Relaxed structures: HfTiO4

In HfTiO4, a fraction x of the Hf atoms was replaced by Zr. Every composition used one cell of 12 atoms with 2 of these sites, and the atoms and the lattice relaxed.

HfTiO4 (P21/m), relaxed in PBEsol (VASP):
{"group": "P2_1/m", "cell": {"a": 5.605, "b": 3.339, "c": 7.181, "beta": 109.98}, "sites": [["Hf", "2e", 0.4643, 0.25, 0.6991], ["O", "2e", 0.0792, 0.25, 0.6828], ["O", "2e", 0.1655, 0.75, 0.091], ["O", "2e", 0.3289, 0.25, 0.3925], ["O", "2e", 0.3964, 0.75, 0.8327], ["Ti", "2e", 0.0347, 0.75, 0.809]]}

HfZrTi2O8 (Pm), relaxed in PBEsol (VASP):
{"group": "Pm", "cell": {"a": 5.621, "b": 3.354, "c": 7.197, "beta": 110.15}, "sites": [["Hf", "1b", 0.5366, 0.5, 0.3003], ["O", "1a", 0.0765, 0, 0.6834], ["O", "1a", 0.3288, 0, 0.39], ["O", "1a", 0.6049, 0, 0.1686], ["O", "1a", 0.8363, 0, 0.9104], ["O", "1b", 0.1661, 0.5, 0.0909], ["O", "1b", 0.3948, 0.5, 0.8342], ["O", "1b", 0.672, 0.5, 0.6066], ["O", "1b", 0.9211, 0.5, 0.3161], ["Ti", "1a", 0.9659, 0, 0.1913], ["Ti", "1b", 0.0343, 0.5, 0.8096], ["Zr", "1a", 0.4627, 0, 0.6987]]}

ZrTiO4 (P21/m), unstable to distortion according to a learned potential, relaxed in PBEsol (VASP):
{"group": "P2_1/m", "cell": {"a": 5.637, "b": 3.369, "c": 7.212, "beta": 110.31}, "sites": [["O", "2e", 0.0762, 0.25, 0.6846], ["O", "2e", 0.1643, 0.75, 0.0895], ["O", "2e", 0.3278, 0.25, 0.3909], ["O", "2e", 0.3935, 0.75, 0.833], ["Ti", "2e", 0.0337, 0.75, 0.8092], ["Zr", "2e", 0.4618, 0.25, 0.6993]]}
